Tetragonal ZrPdIn5 from first principles

The starting structure is a calculated one from the Alexandria database (agm002326350).

How was it computed?
The geometry is from r2SCAN (our DFT code, 500 eV cutoff) under symmetry constraints. Single-point runs followed with the hybrid HSE06 (our DFT code). Values from PBEsol (our DFT code) follow a separate relaxation.

Computing times, on virtual CPUs of a shared AMD EPYC server
Method | k-points | One run
r2SCAN (our DFT code) | 8×8×5 | 34 s on 1 CPU
PBEsol (our DFT code) | 8×8×5 | 21 s on 1 CPU
mBEEF (VASP) | 8×8×5 | not given
r2SCAN+SOC (our DFT code) | 8×8×5 | 86 s on 4 CPUs
HSE06 (our DFT code) | 7×7×4 | 48 s on 4 CPUs
HSE03 (our DFT code) | 7×7×4 | 48 s on 4 CPUs
One run is the wall time to compute the 7-atom cell from scratch, at fixed geometry with those k-points, plus any analysis of its bands, orbitals and charges, which differs between methods.

The resistivity is only the part that phonons cause in a perfect, ordered crystal, by the Boltzmann equation with harmonic phonons and no thermal expansion. In tests, half of 74 compounds measured 1.1 to 2 times r2SCAN's value, or 1.2 to 2.1 times PBEsol's, in part from their defects. A quarter measured more, carbides often several times as much, and a few about a third less than was computed. The mean over directions is the inverse of the mean conductivity, and is near a polycrystal's value. HSE06 tends to make a metal's bands too wide and its moments too large, so a GGA is often nearer to measurement. The density of states is a broadened average over interpolated bands, and can be 20% or more from the value at the Fermi level itself.

Where are the atoms?
The crystal is tetragonal (P4/mmm). Its primitive cell in extended XYZ format, in Å:
7
Lattice="4.6511 0 0 0 4.6511 0 0 0 7.1703" pbc="T T T"
Zr 0 0 0
Pd 0 0 3.585
In 2.326 2.326 0
In 0 2.326 2.08
In 0 2.326 5.09
In 2.326 0 2.08
In 2.326 0 5.09

What does the calculation predict?
Property | r2SCAN | HSE06 | PBEsol
Formation energy (eV/atom) | −0.345 | n/a | −0.301
Volume per atom (Å³) | 22.16 | n/a | 21.64
Resistivity from phonons at 300 K (mean over directions), in μΩ cm | 38.8 | n/a | 36.1
Bulk modulus (GPa) | n/a | n/a | 86
Density of states at E_F (states/eV per atom) | 0.40 | 0.31 | 0.43
Shear modulus (GPa) | n/a | n/a | 25

It has no band gap in r2SCAN, and the states at the Fermi level are mainly In p and Zr d. It has none in HSE06 or HSE03 either.

What is known of its stability?
At 0 K, r2SCAN finds no imaginary vibration in a supercell of 126 atoms.